Relaxed structures: Ti3S

In Ti3S, one S atom in 6 was replaced by P or Cl. All runs used one cell of 24 atoms, in which the atoms and the lattice relaxed.

Ti3S (Cmcm), relaxed in N12 (VASP):
{"group": "Cmcm", "cell": {"a": 3.289, "b": 9.259, "c": 7.523}, "sites": [["S", "4c", 0, 0.242, 0.75], ["Ti", "4c", 0, 0.0516, 0.25], ["Ti", "8f", 0, 0.3578, 0.0496]]}

Ti3S (Cmcm), relaxed in r2SCAN+D3(BJ)-ATM (our DFT code):
{"group": "Cmcm", "cell": {"a": 3.331, "b": 9.292, "c": 7.652}, "sites": [["S", "4c", 0, 0.2342, 0.75], ["Ti", "4c", 0, 0.0552, 0.25], ["Ti", "8f", 0, 0.3607, 0.0451]]}

P substituting for S in Ti3S (Cmcm), 1 in 6, relaxed in r2SCAN (our DFT code):
{"group": "Amm2", "cell": {"a": 7.672, "b": 10.063, "c": 9.376}, "sites": [["P", "2b", 0.5, 0, 0.5674], ["S", "2a", 0, 0, 0.0999], ["S", "4d", 0, 0.1666, 0.6001], ["S", "4e", 0.5, 0.1665, 0.067], ["Ti", "2a", 0, 0, 0.3894], ["Ti", "2b", 0.5, 0, 0.2789], ["Ti", "4c", 0.205, 0, 0.695], ["Ti", "4c", 0.2945, 0, 0.9732], ["Ti", "4d", 0, 0.1667, 0.8897], ["Ti", "4e", 0.5, 0.1663, 0.776], ["Ti", "8f", 0.2052, 0.1664, 0.1939], ["Ti", "8f", 0.2936, 0.1678, 0.4717]]}

P substituting for S in Ti3S (Cmcm), 1 in 6, relaxed in PBEsol (our DFT code):
{"group": "Amm2", "cell": {"a": 7.607, "b": 9.966, "c": 9.267}, "sites": [["P", "2b", 0.5, 0, 0.5691], ["S", "2a", 0, 0, 0.0979], ["S", "4d", 0, 0.1667, 0.5983], ["S", "4e", 0.5, 0.1668, 0.0688], ["Ti", "2a", 0, 0, 0.3888], ["Ti", "2b", 0.5, 0, 0.2791], ["Ti", "4c", 0.2032, 0, 0.6947], ["Ti", "4c", 0.2959, 0, 0.9734], ["Ti", "4d", 0, 0.1667, 0.889], ["Ti", "4e", 0.5, 0.1667, 0.7775], ["Ti", "8f", 0.204, 0.1663, 0.1936], ["Ti", "8f", 0.2943, 0.1681, 0.4718]]}

P substituting for S in Ti3S (Cmcm), 1 in 6, relaxed in N12 (VASP):
{"group": "Amm2", "cell": {"a": 7.526, "b": 9.895, "c": 9.274}, "sites": [["P", "2b", 0.5, 0, 0.5747], ["S", "2a", 0, 0, 0.0922], ["S", "4d", 0, 0.1666, 0.5924], ["S", "4e", 0.5, 0.1666, 0.0748], ["Ti", "2a", 0, 0, 0.3856], ["Ti", "2b", 0.5, 0, 0.2832], ["Ti", "4c", 0.2002, 0, 0.6926], ["Ti", "4c", 0.2991, 0, 0.9758], ["Ti", "4d", 0, 0.1669, 0.8857], ["Ti", "4e", 0.5, 0.1665, 0.7803], ["Ti", "8f", 0.2008, 0.1665, 0.1913], ["Ti", "8f", 0.2977, 0.1682, 0.4739]]}

P substituting for S in Ti3S (Cmcm), 1 in 6, relaxed in r2SCAN+D3(BJ)-ATM (our DFT code):
{"group": "Amm2", "cell": {"a": 7.639, "b": 10.024, "c": 9.33}, "sites": [["P", "2b", 0.5, 0, 0.5674], ["S", "2a", 0, 0, 0.0998], ["S", "4d", 0, 0.1666, 0.6], ["S", "4e", 0.5, 0.1666, 0.067], ["Ti", "2a", 0, 0, 0.3893], ["Ti", "2b", 0.5, 0, 0.2788], ["Ti", "4c", 0.205, 0, 0.6952], ["Ti", "4c", 0.2944, 0, 0.973], ["Ti", "4d", 0, 0.1667, 0.8896], ["Ti", "4e", 0.5, 0.1663, 0.7763], ["Ti", "8f", 0.2053, 0.1664, 0.194], ["Ti", "8f", 0.2934, 0.1679, 0.4715]]}

P substituting for S in Ti3S (Cmcm), 1 in 6, relaxed in HSE06 (our DFT code):
{"group": "Amm2", "cell": {"a": 7.592, "b": 10.044, "c": 9.363}, "sites": [["P", "2b", 0.5, 0, 0.5667], ["S", "2a", 0, 0, 0.1006], ["S", "4d", 0, 0.1666, 0.6005], ["S", "4e", 0.5, 0.1667, 0.0665], ["Ti", "2a", 0, 0, 0.3909], ["Ti", "2b", 0.5, 0, 0.2775], ["Ti", "4c", 0.2052, 0, 0.6947], ["Ti", "4c", 0.2944, 0, 0.9736], ["Ti", "4d", 0, 0.1666, 0.8912], ["Ti", "4e", 0.5, 0.166, 0.7745], ["Ti", "8f", 0.2054, 0.1664, 0.1936], ["Ti", "8f", 0.2932, 0.1679, 0.4719]]}

Cl substituting for S in Ti3S (Cmcm), 1 in 6, relaxed in r2SCAN (our DFT code):
{"group": "Amm2", "cell": {"a": 7.715, "b": 10.014, "c": 9.338}, "sites": [["Cl", "2b", 0.5, 0, 0.5677], ["S", "2a", 0, 0, 0.0983], ["S", "4d", 0, 0.1675, 0.5985], ["S", "4e", 0.5, 0.168, 0.0677], ["Ti", "2a", 0, 0, 0.3892], ["Ti", "2b", 0.5, 0, 0.2712], ["Ti", "4c", 0.2014, 0, 0.6938], ["Ti", "4c", 0.297, 0, 0.9729], ["Ti", "4d", 0, 0.1665, 0.8876], ["Ti", "4e", 0.5, 0.1695, 0.7829], ["Ti", "8f", 0.2047, 0.1668, 0.1937], ["Ti", "8f", 0.2941, 0.1669, 0.473]]}

Cl substituting for S in Ti3S (Cmcm), 1 in 6, relaxed in PBEsol (our DFT code):
{"group": "Amm2", "cell": {"a": 7.617, "b": 9.932, "c": 9.245}, "sites": [["Cl", "2b", 0.5, 0, 0.5722], ["S", "2a", 0, 0, 0.0959], ["S", "4d", 0, 0.1673, 0.5957], ["S", "4e", 0.5, 0.1679, 0.0699], ["Ti", "2a", 0, 0, 0.3877], ["Ti", "2b", 0.5, 0, 0.2719], ["Ti", "4c", 0.2002, 0, 0.6933], ["Ti", "4c", 0.2984, 0, 0.9733], ["Ti", "4d", 0, 0.1667, 0.8864], ["Ti", "4e", 0.5, 0.1693, 0.7837], ["Ti", "8f", 0.2031, 0.1669, 0.1931], ["Ti", "8f", 0.2966, 0.1661, 0.4737]]}

Cl substituting for S in Ti3S (Cmcm), 1 in 6, relaxed in N12 (VASP):
{"group": "Amm2", "cell": {"a": 7.538, "b": 9.863, "c": 9.29}, "sites": [["Cl", "2b", 0.5, 0, 0.5775], ["S", "2a", 0, 0, 0.0904], ["S", "4d", 0, 0.1674, 0.5898], ["S", "4e", 0.5, 0.1681, 0.0754], ["Ti", "2a", 0, 0, 0.3838], ["Ti", "2b", 0.5, 0, 0.2744], ["Ti", "4c", 0.1961, 0, 0.6909], ["Ti", "4c", 0.3012, 0, 0.9757], ["Ti", "4d", 0, 0.1666, 0.8838], ["Ti", "4e", 0.5, 0.1708, 0.7883], ["Ti", "8f", 0.2, 0.1669, 0.1906], ["Ti", "8f", 0.2988, 0.1666, 0.4759]]}

Cl substituting for S in Ti3S (Cmcm), 1 in 6, relaxed in r2SCAN+D3(BJ)-ATM (our DFT code):
{"group": "Amm2", "cell": {"a": 7.684, "b": 9.974, "c": 9.291}, "sites": [["Cl", "2b", 0.5, 0, 0.5681], ["S", "2a", 0, 0, 0.0982], ["S", "4d", 0, 0.1674, 0.5983], ["S", "4e", 0.5, 0.1679, 0.0678], ["Ti", "2a", 0, 0, 0.3889], ["Ti", "2b", 0.5, 0, 0.272], ["Ti", "4c", 0.2017, 0, 0.6939], ["Ti", "4c", 0.2968, 0, 0.9728], ["Ti", "4d", 0, 0.1665, 0.8874], ["Ti", "4e", 0.5, 0.1694, 0.7828], ["Ti", "8f", 0.2047, 0.1668, 0.1938], ["Ti", "8f", 0.2943, 0.1667, 0.4729]]}

Cl substituting for S in Ti3S (Cmcm), 1 in 6, relaxed in HSE06 (our DFT code):
{"group": "Amm2", "cell": {"a": 7.662, "b": 9.99, "c": 9.297}, "sites": [["Cl", "2b", 0.5, 0, 0.5663], ["S", "2a", 0, 0, 0.0995], ["S", "4d", 0, 0.1676, 0.5999], ["S", "4e", 0.5, 0.1678, 0.0663], ["Ti", "2a", 0, 0, 0.3908], ["Ti", "2b", 0.5, 0, 0.2701], ["Ti", "4c", 0.2022, 0, 0.6932], ["Ti", "4c", 0.2962, 0, 0.9733], ["Ti", "4d", 0, 0.1665, 0.8887], ["Ti", "4e", 0.5, 0.1694, 0.7818], ["Ti", "8f", 0.2055, 0.1667, 0.1933], ["Ti", "8f", 0.2932, 0.1672, 0.4734]]}
